Relaxed structures from a DFT study of Ge on Zn's site in ZnTe (F-43m)

They can include metastable forms and reference structures, such as a clean host or a free molecule. Learned potentials proposed many of the starting structures, and made any amorphous part.

A periodic cell (GeTe27Zn26, charge +2), relaxed in r2SCAN+rVV10:
54
Lattice="9.1221 0 -9.1221 0 9.1221 -9.1221 9.1221 9.1221 0" pbc="T T T"
Te 10.664 10.65 -16.696
Te 13.694 13.692 -16.71
Te 16.737 16.725 -16.738
Te 10.64 7.6 -13.66
Te 7.61 10.629 -13.667
Te 13.686 10.659 -13.68
Te 10.656 13.692 -13.673
Te 16.715 13.688 -13.689
Te 13.683 16.723 -13.683
Zn 6.088 6.103 -12.156
Zn 9.123 9.126 -12.136
Zn 12.15 12.163 -12.143
Te 16.705 10.641 -10.664
Te 13.675 13.69 -10.652
Te 10.634 4.566 -10.635
Te 7.6 7.596 -10.643
Te 13.66 7.594 -10.643
Te 4.574 10.631 -10.63
Te 10.644 10.64 -10.643
Te 7.602 13.651 -10.644
Te 10.627 16.727 -10.63
Ge 9.127 0.038 -9.117
Zn 6.037 3.086 -9.058
Zn 9.122 6.11 -9.121
Zn 6.105 9.125 -9.119
Zn 12.14 9.125 -9.123
Zn 9.124 12.146 -9.12
Zn 3.071 6.054 -9.047
Te 7.607 4.566 -7.61
Te 4.579 7.6 -7.601
Te 10.643 7.596 -7.602
Te 7.6 10.64 -7.601
Te 13.668 10.63 -7.613
Te 10.641 13.655 -7.602
Zn 3.05 3.04 -6.073
Zn 6.073 6.065 -6.077
Zn 12.159 6.107 -6.086
Zn 9.12 9.123 -6.104
Zn 6.1 12.164 -6.094
Zn 6.049 0.07 -6.047
Zn 9.052 3.092 -6.029
Zn 0.076 6.053 -6.048
Zn 3.085 9.048 -6.031
Te 4.559 4.549 -4.562
Te 7.6 7.592 -4.585
Te 10.632 10.628 -4.58
Zn 3.076 0.073 -3.075
Zn 0.07 3.085 -3.086
Zn 9.049 6.053 -3.067
Zn 6.04 9.042 -3.083
Zn 6.071 3.039 -3.048
Zn 3.045 6.065 -3.046
Zn 3.087 3.091 -0.062
Zn 6.055 6.052 -0.075

A periodic cell (GeTe27Zn26), relaxed in r2SCAN+rVV10:
54
Lattice="9.1221 0 -9.1221 0 9.1221 -9.1221 9.1221 9.1221 0" pbc="T T T"
Zn 15.151 15.177 -18.194
Te 10.611 10.634 -16.737
Te 13.634 13.621 -16.716
Te 16.491 16.612 -16.466
Zn 12.136 9.11 -15.214
Zn 15.187 12.147 -15.19
Zn 12.145 15.183 -15.204
Zn 9.094 6.048 -15.137
Te 10.624 7.595 -13.67
Te 13.667 10.602 -13.684
Te 7.585 10.657 -13.651
Te 10.632 13.633 -13.706
Te 13.67 16.674 -13.671
Te 16.71 13.629 -13.646
Zn 12.17 6.103 -12.154
Zn 9.113 9.13 -12.15
Zn 12.163 12.151 -12.167
Zn 9.157 15.193 -12.187
Zn 6.087 6.068 -12.146
Zn 15.208 9.124 -12.143
Te 10.868 16.634 -10.832
Te 10.643 4.568 -10.64
Te 7.595 7.595 -10.639
Te 13.685 7.601 -10.616
Te 10.635 10.642 -10.634
Te 4.582 10.659 -10.648
Te 16.691 10.707 -10.648
Te 13.698 13.642 -10.645
Te 7.617 13.732 -10.612
Zn 6.066 3.058 -9.082
Zn 3.09 6.06 -9.135
Zn 9.12 6.089 -9.118
Zn 6.084 9.133 -9.12
Zn 12.155 9.13 -9.111
Zn 9.122 12.178 -9.113
Ge 9.053 17.99 -9.145
Te 7.594 4.574 -7.59
Te 4.562 7.6 -7.606
Te 10.639 7.595 -7.595
Te 7.602 10.643 -7.599
Te 13.654 10.658 -7.584
Te 10.624 13.726 -7.608
Zn 9.088 3.03 -6.086
Zn 3.023 3.093 -6.089
Zn 6.083 6.108 -6.064
Zn 9.126 9.132 -6.078
Zn 5.978 0.063 -5.974
Te 4.561 4.577 -4.553
Te 10.651 10.656 -4.575
Te 7.617 7.606 -4.545
Zn 3.125 0.056 -3.116
Zn 0.026 3.042 -3.033
Zn 6.101 3.099 -3.013
Zn 3.017 3.019 -0.021

A periodic cell (GeTe27Zn26, charge -2), relaxed in r2SCAN+rVV10:
54
Lattice="9.1221 0 -9.1221 0 9.1221 -9.1221 9.1221 9.1221 0" pbc="T T T"
Te 13.713 13.71 -16.724
Te 16.562 16.674 -16.478
Te 10.97 10.915 -16.399
Zn 12.161 15.201 -15.202
Zn 9.042 6.054 -15.069
Zn 15.074 12.088 -15.11
Te 13.584 10.437 -13.783
Te 7.593 10.72 -13.678
Te 10.64 13.708 -13.651
Te 13.683 16.729 -13.683
Te 10.593 7.56 -13.574
Te 16.662 13.586 -13.639
Zn 12.258 12.089 -12.29
Zn 6.085 6.075 -12.158
Zn 9.107 9.188 -12.155
Zn 12.192 6.137 -12.098
Zn 15.233 9.373 -12.131
Zn 18.162 12.139 -12.071
Te 10.901 16.671 -10.802
Te 10.626 4.596 -10.653
Te 7.59 7.638 -10.652
Te 13.729 13.585 -10.702
Te 13.725 7.674 -10.626
Te 4.57 10.724 -10.646
Te 10.646 10.699 -10.646
Te 7.63 13.788 -10.611
Te 16.849 10.573 -10.509
Zn 3.182 6.053 -9.195
Zn 15.292 12.14 -9.199
Zn 12.124 3.13 -9.121
Zn 9.122 6.126 -9.122
Zn 15.193 6.164 -9.063
Zn 6.089 9.187 -9.132
Zn 12.166 9.17 -9.123
Zn 9.142 12.232 -9.102
Ge 0.524 8.781 -8.607
Te 7.594 4.596 -7.615
Te 4.672 7.56 -7.641
Te 10.648 7.632 -7.594
Te 7.598 10.699 -7.596
Te 13.673 10.718 -7.607
Te 10.642 13.783 -7.602
Zn 2.159 8.095 -6.962
Zn 3.026 3.13 -6.095
Zn 9.123 3.125 -6.121
Zn 9.122 9.171 -6.074
Zn 6.002 0.097 -6.018
Zn 6.153 6.136 -6.047
Te 10.637 10.719 -4.565
Te 4.572 4.623 -4.549
Te 7.62 7.677 -4.513
Zn 3.11 0.102 -3.118
Zn 6.113 3.137 -3.01
Zn 9.182 6.164 -3.044

A periodic cell (GeTe27Zn26, charge -1, atomic moments summing to 0.5 μB), relaxed in r2SCAN+rVV10:
54
Lattice="9.1221 0 -9.1221 0 9.1221 -9.1221 9.1221 9.1221 0" pbc="T T T"
Zn 12.048 12.054 -18.139
Zn 15.117 15.178 -18.115
Te 10.473 10.427 -16.884
Te 13.628 13.575 -16.679
Te 16.556 16.704 -16.531
Zn 9.214 12.052 -15.308
Zn 9.111 6.125 -15.153
Zn 12.111 9.265 -15.24
Zn 12.185 15.179 -15.173
Zn 15.187 12.136 -15.123
Te 10.649 7.643 -13.668
Te 10.676 13.575 -13.727
Te 13.749 10.54 -13.6
Te 7.611 10.7 -13.65
Te 16.736 13.674 -13.649
Te 13.699 16.699 -13.646
Zn 9.117 9.153 -12.15
Zn 12.228 12.134 -12.162
Zn 9.243 15.179 -12.235
Zn 6.111 6.087 -12.119
Zn 12.145 6.135 -12.126
Te 10.822 16.701 -10.785
Te 10.679 4.572 -10.602
Te 7.614 7.62 -10.612
Te 13.638 7.601 -10.561
Te 4.584 10.702 -10.618
Te 10.638 10.67 -10.62
Te 13.703 13.675 -10.618
Te 7.631 13.767 -10.601
Te 16.796 10.798 -10.546
Zn 3.081 6.122 -9.116
Zn 9.124 6.084 -9.103
Zn 12.13 9.147 -9.087
Zn 6.076 9.154 -9.106
Zn 9.127 12.212 -9.101
Zn 6.067 3.095 -9.035
Te 4.562 7.641 -7.575
Te 10.658 7.585 -7.573
Te 7.609 10.672 -7.589
Te 13.657 10.669 -7.56
Te 10.639 13.751 -7.588
Te 7.627 4.575 -7.545
Zn 3.046 3.123 -6.06
Zn 6.103 6.139 -6.074
Zn 9.148 9.149 -6.103
Zn 6.016 0.074 -5.961
Te 7.674 7.605 -4.589
Te 10.67 10.669 -4.568
Te 4.574 4.623 -4.531
Zn 3.14 0.073 -3.079
Zn 0.069 3.088 -3.033
Zn 6.112 3.122 -3
Zn 6.245 9.071 -2.862
Ge 8.155 8.147 -0.943

A periodic cell (GeTe27Zn26, charge +1, atomic moments summing to 0.7 μB), relaxed in r2SCAN+rVV10:
54
Lattice="9.1221 0 -9.1221 0 9.1221 -9.1221 9.1221 9.1221 0" pbc="T T T"
Te 10.69 10.706 -16.675
Te 13.684 13.68 -16.712
Te 16.642 16.665 -16.636
Te 10.641 7.597 -13.669
Te 7.601 10.637 -13.666
Te 13.683 10.645 -13.682
Te 10.653 13.68 -13.682
Te 16.712 13.681 -13.683
Te 13.683 16.704 -13.683
Zn 6.091 6.095 -12.152
Zn 12.155 12.159 -12.152
Zn 9.124 9.126 -12.149
Te 16.672 10.716 -10.693
Te 13.682 13.681 -10.654
Te 10.732 16.665 -10.723
Te 10.641 4.575 -10.641
Te 7.602 7.602 -10.64
Te 13.672 7.597 -10.64
Te 4.576 10.637 -10.64
Te 10.64 10.638 -10.64
Te 7.605 13.672 -10.638
Zn 6.045 3.081 -9.075
Zn 3.071 6.056 -9.085
Zn 9.122 6.099 -9.121
Zn 6.093 9.126 -9.118
Zn 12.152 9.124 -9.123
Zn 9.123 12.157 -9.12
Ge 9.119 18.222 -9.126
Te 7.601 4.575 -7.602
Te 4.573 7.598 -7.602
Te 10.64 7.6 -7.604
Te 7.603 10.638 -7.603
Te 13.668 10.636 -7.604
Te 10.639 13.671 -7.605
Zn 3.043 3.049 -6.08
Zn 0.037 6.057 -6.051
Zn 6.073 6.078 -6.071
Zn 12.155 6.095 -6.088
Zn 3.063 9.083 -6.056
Zn 9.121 9.124 -6.092
Zn 6.091 12.159 -6.088
Zn 6.039 0.045 -6.037
Zn 9.073 3.079 -6.044
Te 4.559 4.551 -4.561
Te 7.603 7.597 -4.572
Te 10.641 10.636 -4.578
Zn 3.086 0.046 -3.084
Zn 0.049 3.08 -3.077
Zn 9.09 6.06 -3.064
Zn 6.062 9.084 -3.06
Zn 6.08 3.051 -3.04
Zn 3.051 6.077 -3.047
Zn 3.076 3.079 -0.045
Zn 6.057 6.059 -0.032

A periodic cell (GeTe27Zn26), relaxed in r2SCAN+rVV10:
54
Lattice="9.1221 0 -9.1221 0 9.1221 -9.1221 9.1221 9.1221 0" pbc="T T T"
Zn 12.178 12.193 -18.132
Zn 15.279 15.29 -18.142
Te 16.857 16.876 -16.856
Te 10.586 10.618 -16.654
Te 13.713 13.714 -16.701
Zn 18.144 15.29 -15.277
Zn 15.279 18.162 -15.278
Zn 15.19 12.155 -15.193
Zn 12.145 15.19 -15.195
Te 10.613 7.566 -13.679
Te 7.553 10.612 -13.661
Te 13.674 10.624 -13.678
Te 10.627 13.656 -13.676
Te 16.694 13.717 -13.72
Te 13.733 16.682 -13.736
Zn 9.116 9.119 -12.165
Zn 18.139 12.206 -12.186
Zn 12.228 18.156 -12.224
Zn 12.145 6.084 -12.14
Zn 12.143 12.137 -12.149
Zn 6.067 12.158 -12.132
Zn 15.191 15.189 -12.146
Te 10.698 16.62 -10.683
Te 10.619 4.527 -10.618
Te 7.591 7.588 -10.639
Te 13.679 7.57 -10.613
Te 4.523 10.62 -10.621
Te 10.624 10.621 -10.629
Te 16.65 10.646 -10.601
Te 7.57 13.676 -10.606
Te 13.669 13.652 -10.631
Zn 3.051 6.026 -9.06
Zn 9.108 6.08 -9.112
Zn 6.076 9.116 -9.118
Zn 12.162 9.12 -9.116
Zn 9.114 12.164 -9.113
Zn 6.019 3.055 -9.039
Te 7.576 4.569 -7.58
Te 4.56 7.583 -7.592
Te 10.633 7.587 -7.596
Te 7.588 10.629 -7.591
Te 13.657 10.611 -7.555
Te 10.605 13.671 -7.565
Zn 3.039 9.075 -6.056
Zn 9.12 9.12 -6.075
Zn 12.137 12.156 -6.061
Zn 9.039 3.053 -6.026
Zn 6.052 6.072 -6.044
Te 7.594 7.589 -4.556
Te 4.536 4.541 -4.534
Te 10.621 10.621 -4.522
Zn 9.073 6.04 -3.044
Zn 6.059 9.083 -3.033
Ge 1.096 1.068 -1.103

A periodic cell (GeTe27Zn26, charge -1, atomic moments summing to 0.5 μB), relaxed in r2SCAN+rVV10:
54
Lattice="9.1221 0 -9.1221 0 9.1221 -9.1221 9.1221 9.1221 0" pbc="T T T"
Te 10.52 10.721 -16.871
Te 13.662 13.687 -16.758
Te 16.596 16.765 -16.581
Zn 15.142 12.152 -15.215
Zn 18.119 15.192 -15.104
Te 13.62 10.559 -13.775
Te 7.586 10.687 -13.67
Te 10.633 13.68 -13.723
Te 13.663 16.727 -13.717
Te 10.594 7.614 -13.649
Te 16.679 13.597 -13.643
Zn 12.177 12.144 -12.244
Zn 15.192 15.215 -12.194
Zn 12.173 6.159 -12.142
Zn 9.104 9.159 -12.143
Zn 15.259 9.288 -12.127
Zn 18.165 12.091 -12.068
Te 10.819 16.747 -10.794
Te 10.63 4.593 -10.694
Te 7.594 7.602 -10.665
Te 4.599 10.694 -10.673
Te 10.64 10.684 -10.651
Te 13.752 13.587 -10.708
Te 13.709 7.668 -10.645
Te 7.624 13.769 -10.639
Te 16.892 10.469 -10.501
Zn 12.296 15.179 -9.26
Zn 6.119 9.16 -9.152
Zn 15.329 12.085 -9.223
Zn 9.134 6.101 -9.138
Zn 15.205 6.149 -9.099
Zn 12.18 9.178 -9.122
Zn 9.135 12.231 -9.126
Ge 1.069 7.946 -8.094
Te 4.625 7.605 -7.667
Te 7.582 4.59 -7.638
Te 10.638 7.638 -7.625
Te 7.614 10.684 -7.619
Te 13.672 10.733 -7.621
Te 10.634 13.787 -7.631
Zn 2.892 9.099 -6.257
Zn 9.078 3.071 -6.115
Zn 3.043 3.153 -6.101
Zn 12.144 6.098 -6.12
Zn 6.137 6.153 -6.093
Zn 9.143 9.177 -6.081
Zn 5.985 0.094 -6.034
Te 4.577 4.648 -4.57
Te 7.623 7.667 -4.551
Te 10.648 10.731 -4.59
Zn 3.113 0.101 -3.146
Zn 9.165 6.14 -3.061
Zn 6.102 3.139 -3.044
Zn 3.026 3.077 -0.066

A periodic cell (GeTe27Zn26, charge -1, atomic moments summing to 0.5 μB), relaxed in r2SCAN+rVV10:
54
Lattice="9.1221 0 -9.1221 0 9.1221 -9.1221 9.1221 9.1221 0" pbc="T T T"
Zn 12.055 12.067 -18.156
Zn 15.157 15.215 -18.17
Te 10.436 10.455 -16.937
Te 13.628 13.616 -16.726
Te 16.569 16.684 -16.522
Zn 12.069 9.267 -15.308
Zn 9.218 12.07 -15.322
Zn 9.134 6.114 -15.158
Zn 15.182 12.177 -15.175
Zn 12.188 15.187 -15.183
Te 10.662 7.65 -13.686
Te 13.681 10.601 -13.691
Te 7.624 10.703 -13.663
Te 10.65 13.615 -13.742
Te 16.732 13.684 -13.677
Te 13.707 16.713 -13.663
Zn 9.128 9.158 -12.162
Zn 12.197 12.174 -12.187
Zn 9.211 15.208 -12.207
Zn 6.113 6.093 -12.138
Zn 12.168 6.15 -12.143
Zn 15.276 9.146 -12.1
Zn 6.126 12.235 -12.127
Te 10.852 16.682 -10.795
Te 16.701 10.83 -10.663
Te 10.685 4.586 -10.625
Te 7.62 7.622 -10.63
Te 13.669 7.634 -10.601
Te 4.595 10.702 -10.627
Te 10.651 10.674 -10.634
Te 7.636 13.749 -10.61
Te 13.695 13.684 -10.639
Zn 6.063 3.112 -9.056
Zn 3.094 6.109 -9.115
Zn 9.133 6.091 -9.116
Zn 6.086 9.151 -9.116
Zn 12.144 9.151 -9.1
Zn 9.133 12.202 -9.111
Te 7.623 4.585 -7.565
Te 4.568 7.64 -7.583
Te 10.661 7.597 -7.584
Te 7.613 10.674 -7.596
Te 13.674 10.669 -7.575
Te 10.654 13.733 -7.594
Zn 3.063 3.113 -6.062
Zn 6.108 6.144 -6.071
Zn 9.147 9.153 -6.101
Zn 6.039 0.078 -5.98
Te 7.655 7.63 -4.575
Te 10.675 10.671 -4.571
Te 4.585 4.617 -4.535
Zn 3.147 0.078 -3.083
Zn 0.068 3.111 -3.058
Ge 8.251 8.254 -0.868

A periodic cell (GeTe27Zn26, charge -2), relaxed in r2SCAN+rVV10:
54
Lattice="9.1221 0 -9.1221 0 9.1221 -9.1221 9.1221 9.1221 0" pbc="T T T"
Zn 15.203 15.222 -18.166
Te 10.64 10.523 -16.835
Te 13.667 13.613 -16.744
Te 16.617 16.653 -16.515
Zn 12.157 15.156 -15.199
Zn 18.164 15.106 -15.102
Te 10.64 13.537 -13.778
Te 13.722 16.7 -13.76
Te 10.647 7.584 -13.705
Te 7.615 10.648 -13.686
Te 13.7 10.598 -13.652
Te 16.643 13.614 -13.601
Zn 9.141 9.117 -12.169
Zn 9.257 15.235 -12.229
Zn 12.186 6.132 -12.146
Zn 15.302 9.226 -12.07
Zn 18.162 12.135 -12.087
Zn 6.177 12.233 -12.13
Zn 12.276 12.227 -12.136
Zn 15.078 15.119 -12.104
Te 11.298 16.32 -11.112
Te 10.648 4.568 -10.663
Te 7.591 7.564 -10.688
Te 10.66 10.648 -10.66
Te 4.606 10.663 -10.693
Te 13.719 7.62 -10.615
Te 7.681 13.773 -10.617
Te 16.845 10.591 -10.504
Te 13.617 13.709 -10.507
Zn 15.232 12.17 -9.316
Zn 6.077 9.096 -9.161
Zn 9.11 6.078 -9.121
Zn 12.17 9.15 -9.099
Zn 9.139 12.167 -9.123
Ge 9.545 17.433 -9.135
Zn 2.184 6.897 -8.317
Te 7.599 4.527 -7.625
Te 4.641 7.558 -7.587
Te 10.648 7.587 -7.6
Te 7.593 10.617 -7.632
Te 13.706 10.681 -7.625
Te 10.6 13.614 -7.506
Zn 9.14 2.952 -6.208
Zn 6.032 0.048 -6.072
Zn 3.085 3.042 -6.066
Zn 3.093 9.125 -6.123
Zn 9.13 9.126 -6.08
Zn 6.069 12.119 -6.068
Zn 6.162 6.079 -6.049
Te 10.613 10.695 -4.578
Te 4.596 4.575 -4.534
Te 7.639 7.619 -4.516
Zn 3.096 0.102 -3.196
Zn 3.015 3.004 -0.034

A periodic cell (GeTe27Zn26, charge -2), relaxed in r2SCAN+rVV10:
54
Lattice="9.1221 0 -9.1221 0 9.1221 -9.1221 9.1221 9.1221 0" pbc="T T T"
Te 10.632 10.631 -16.705
Te 13.573 13.56 -16.722
Te 16.216 16.231 -16.176
Zn 15.17 12.149 -15.181
Zn 9.153 12.149 -15.146
Zn 12.248 15.226 -15.101
Te 13.768 16.833 -13.77
Te 10.611 7.544 -13.701
Te 13.642 10.584 -13.667
Te 10.649 13.7 -13.659
Te 7.585 10.662 -13.619
Te 16.72 13.563 -13.6
Zn 15.12 15.231 -12.26
Zn 9.099 9.087 -12.175
Zn 12.141 12.154 -12.156
Zn 12.188 18.003 -12.173
Zn 12.154 6.093 -12.136
Zn 15.206 9.118 -12.139
Zn 6.06 12.164 -12.106
Zn 9.218 15.261 -12.098
Te 7.578 7.549 -10.652
Te 4.532 10.583 -10.67
Te 16.664 10.711 -10.682
Te 13.645 13.712 -10.679
Te 10.637 4.531 -10.632
Te 13.711 7.553 -10.596
Te 10.634 10.59 -10.639
Te 7.628 13.675 -10.644
Te 10.597 16.823 -10.581
Zn 15.123 12.19 -9.158
Zn 12.116 15.259 -9.217
Zn 9.113 6.07 -9.102
Zn 6.07 9.112 -9.134
Zn 12.177 9.097 -9.096
Zn 3.014 12.064 -9.141
Zn 9.118 12.143 -9.112
Zn 6.07 15.07 -9.075
Ge 17.606 9.093 -8.587
Te 7.59 4.522 -7.591
Te 4.553 7.562 -7.607
Te 10.655 7.556 -7.574
Te 7.591 10.612 -7.59
Te 13.619 10.679 -7.591
Te 10.666 13.663 -7.629
Zn 6.943 0.812 -6.947
Zn 6.095 6.075 -6.074
Zn 3.014 9.097 -6.101
Zn 9.137 9.114 -6.062
Zn 9.115 15.052 -6.065
Zn 12.119 12.162 -6.04
Te 4.552 4.556 -4.54
Te 7.608 7.577 -4.535
Te 10.676 10.579 -4.523
Zn 9.153 12.094 -3.037

A periodic cell (GeTe27Zn26, charge -1, atomic moments summing to 0.5 μB), relaxed in r2SCAN+rVV10:
54
Lattice="9.1221 0 -9.1221 0 9.1221 -9.1221 9.1221 9.1221 0" pbc="T T T"
Zn 15.179 15.207 -18.196
Te 10.708 10.619 -16.718
Te 13.684 13.618 -16.719
Te 16.567 16.639 -16.518
Zn 12.157 15.168 -15.207
Zn 12.237 9.19 -15.128
Zn 18.142 15.142 -15.065
Te 10.654 13.554 -13.758
Te 13.736 16.685 -13.756
Te 10.642 7.6 -13.688
Te 7.595 10.647 -13.678
Te 13.749 10.64 -13.58
Te 16.686 13.595 -13.552
Zn 12.163 6.107 -12.154
Zn 9.129 9.127 -12.162
Zn 15.329 9.162 -12.065
Zn 18.201 12.05 -12.06
Zn 12.25 12.233 -12.091
Zn 15.113 15.136 -12.088
Te 11.024 16.511 -11.149
Te 10.643 4.545 -10.659
Te 7.596 7.582 -10.668
Te 4.592 10.662 -10.687
Te 13.7 7.599 -10.631
Te 10.647 10.646 -10.647
Te 7.634 13.749 -10.636
Te 16.917 10.452 -10.459
Te 13.635 13.723 -10.49
Zn 15.259 12.105 -9.311
Zn 6.097 9.132 -9.161
Zn 9.111 6.068 -9.129
Zn 12.165 9.13 -9.116
Zn 9.116 12.168 -9.145
Ge 0.563 8.344 -8.826
Zn 2.502 6.632 -8.699
Te 7.587 4.515 -7.647
Te 10.65 7.572 -7.616
Te 4.602 7.652 -7.567
Te 7.603 10.636 -7.616
Te 13.682 10.681 -7.645
Te 10.542 13.691 -7.549
Zn 6.014 0.076 -6.069
Zn 9.1 2.993 -6.149
Zn 3.051 3.087 -6.131
Zn 6.104 6.055 -6.114
Zn 9.139 9.111 -6.104
Zn 6.097 12.143 -6.047
Te 4.563 4.572 -4.569
Te 7.603 7.591 -4.591
Te 10.632 10.692 -4.626
Zn 3.171 0.129 -3.253
Zn 9.147 6.028 -3.172
Zn 6.124 3.105 -3.035
Zn 3.043 3.035 -0.027

A periodic cell (GeTe64Zn63, charge +2), relaxed in r2SCAN+rVV10:
128
Lattice="-12.1628 0 12.1628 0 12.1628 12.1628 -12.1628 12.1628 0" pbc="T T T"
Zn -6.085 6.087 0.014
Zn -3.089 3.086 0.068
Zn -9.082 9.08 0.075
Zn -3.082 0.071 3.082
Zn -6.096 3.055 3.056
Zn -0.072 3.09 3.093
Zn -9.104 6.064 3.059
Zn -3.057 6.096 3.055
Zn -12.088 9.08 3.082
Zn -6.065 9.103 3.059
Zn -9.076 12.087 3.09
Te -4.561 4.559 4.561
Te -7.598 7.596 4.564
Te -10.639 10.636 4.59
Te -13.681 13.679 4.588
Zn -6.081 0.012 6.081
Zn -9.106 3.055 6.066
Zn -3.058 3.056 6.097
Zn -12.148 6.087 6.077
Zn -6.082 6.076 6.081
Zn -0.014 6.088 6.087
Zn -15.2 9.129 6.093
Zn -9.103 9.102 6.099
Zn -3.06 9.102 6.064
Zn -6.081 12.148 6.082
Zn -12.161 12.162 6.118
Zn -9.127 15.203 6.097
Te -7.601 4.559 7.602
Te -10.643 7.601 7.605
Te -4.564 7.596 7.599
Te -13.685 10.638 7.608
Te -7.603 10.642 7.604
Te -16.722 13.679 7.605
Te -10.638 13.684 7.607
Te -13.681 16.72 7.604
Zn -9.08 0.071 9.079
Zn -12.092 3.087 9.072
Zn -6.067 3.055 9.107
Zn -15.201 6.097 9.124
Zn -9.106 6.095 9.107
Zn -3.059 6.065 9.104
Zn -18.233 9.129 9.126
Zn -12.159 9.127 9.127
Zn -6.099 9.102 9.104
Zn -0.074 9.081 9.083
Zn -3.089 12.085 9.073
Zn -15.2 12.167 9.127
Zn -9.127 12.159 9.126
Zn -12.168 15.2 9.126
Zn -6.096 15.203 9.126
Zn -9.127 18.234 9.127
Te -10.643 4.58 10.643
Te -13.686 7.603 10.64
Te -7.604 7.601 10.644
Te -16.72 10.638 10.642
Te -10.642 10.64 10.643
Te -4.586 10.636 10.64
Te -19.741 13.68 10.646
Te -13.683 13.682 10.643
Te -7.606 13.684 10.638
Te -16.722 16.72 10.645
Te -10.639 16.717 10.64
Te -13.684 19.735 10.642
Zn -9.075 3.087 12.095
Zn -6.077 6.087 12.15
Zn -3.079 9.081 12.09
Ge -12.163 0.012 12.162
Zn -12.163 6.116 12.162
Zn -15.2 9.127 12.167
Zn -9.127 9.126 12.159
Zn -18.21 12.162 12.165
Zn -12.163 12.164 12.163
Zn -6.118 12.161 12.159
Zn -15.2 15.2 12.158
Zn -9.126 15.2 12.167
Zn -12.163 18.208 12.163
Te -13.683 4.58 13.682
Te -16.721 7.602 13.683
Te -10.639 7.602 13.686
Te -19.739 10.637 13.688
Te -13.683 10.641 13.683
Te -7.605 10.637 13.685
Te -22.794 13.685 13.698
Te -16.72 13.684 13.687
Te -10.642 13.681 13.683
Te -4.585 13.678 13.679
Te -19.766 16.719 13.692
Te -13.686 16.716 13.686
Te -7.603 16.72 13.682
Te -10.641 19.734 13.685
Te -16.712 19.773 13.691
Te -13.679 22.799 13.683
Zn -9.125 6.096 15.201
Zn -12.167 9.126 15.198
Zn -6.092 9.128 15.2
Zn -15.2 12.159 15.198
Zn -9.126 12.167 15.198
Zn -18.23 15.203 15.199
Zn -12.158 15.2 15.199
Zn -15.199 18.233 15.198
Te -13.682 7.601 16.721
Te -16.722 10.642 16.723
Te -10.64 10.637 16.719
Te -19.77 13.692 16.719
Te -13.687 13.684 16.719
Te -7.603 13.678 16.721
Te -22.797 16.72 16.723
Te -16.724 16.725 16.724
Te -10.643 16.719 16.723
Te -19.764 19.765 16.725
Te -13.69 19.772 16.714
Te -16.715 22.798 16.716
Zn -9.125 9.129 18.234
Zn -12.166 12.16 18.207
Zn -15.2 15.203 18.229
Zn -18.244 18.25 18.244
Te -13.686 10.636 19.738
Te -10.646 13.678 19.738
Te -16.718 13.692 19.769
Te -19.764 16.725 19.765
Te -13.691 16.72 19.766
Te -22.798 19.773 19.777
Te -16.724 19.765 19.764
Te -19.771 22.798 19.772
Te -13.695 13.686 22.79
Te -16.721 16.719 22.797
Te -19.775 19.773 22.799
Te -22.805 22.798 22.808
